Crystal record: CaTcF6 (Fm-3m)

CaTcF6 was modelled from CaTcF6 (P312) by relaxing it anew from a structure of space group C2/m.

Method
We optimised the atoms and lattice with plane-wave PBEsol in VASP, keeping the symmetry. For comparison we relaxed it with the machine-learned potential PET-MAD-S 1.6 and GAM (VASP).

Computing times, on virtual CPUs of a shared Intel Xeon server
Method | k-points | One run
PBEsol (VASP) | 7×7×7 | 2.3 min on 1 CPU
GAM (VASP) | 7×7×7 | 2.4 min on 1 CPU
r2SCAN (VASP) | 7×7×7 | 3.4 min on 2 CPUs
PET-MAD-S 1.6 | n/a | under 1 s on 1 CPU
One run is the wall time to compute the 8-atom cell from scratch, at fixed geometry with those k-points, plus any analysis of its bands, orbitals and charges, which differs between methods.

An atom moved by 1.1 Å as the cell relaxed, so its bonds may not be those that it was built with. The cell relaxed into a higher symmetry, space group 225. The cell's proportions changed by 34% as it relaxed. GAM is a nonseparable gradient functional of the Minnesota family, made for molecules, including those with transition metals. The density of states is a broadened average over interpolated bands, and can be 20% or more from the value at the Fermi level itself. A review of the runs doubts the density of states, as the average over energy may be far from the value at the Fermi level itself, and can even change the other way.

Structure
The crystal is cubic (Fm-3m). Its primitive cell in POSCAR format:
CaTcF6
1.0
5.0875 -2.9409 -0.2539
5.0875 2.9409 -0.2539
-3.1522 0 4.9658
F Ca Tc
6 1 1
Direct
0.2684 0.2684 0.2684
0.7316 0.7316 0.7316
0.7316 0.2684 0.7316
0.2684 0.7316 0.2684
0.7316 0.2684 0.2684
0.2684 0.7316 0.7316
0 0 0
0.5 0.5 0.5

Properties
Method | Formation energy (eV/atom) | Volume per atom (Å³) | Bulk modulus (GPa) | Density of states at E_F (states/eV per atom)
PBEsol | −2.697 | 17.99 | n/a | 1.88
PET-MAD-S 1.6 | −2.893 | 18.31 | 60 | n/a
GAM | −2.677 | 18.68 | n/a | 1.95

It has no band gap in PBEsol, and the states at the Fermi level are mainly Tc d and F p. The hybrid HSE06 in the program VASP has no result, as it failed a test of convergence. The hybrid HSE12 in the program VASP has no result, as it failed a test of convergence.

Stability
At 0 K, PET-MAD-S 1.6 finds no imaginary vibration in a supercell of 64 atoms.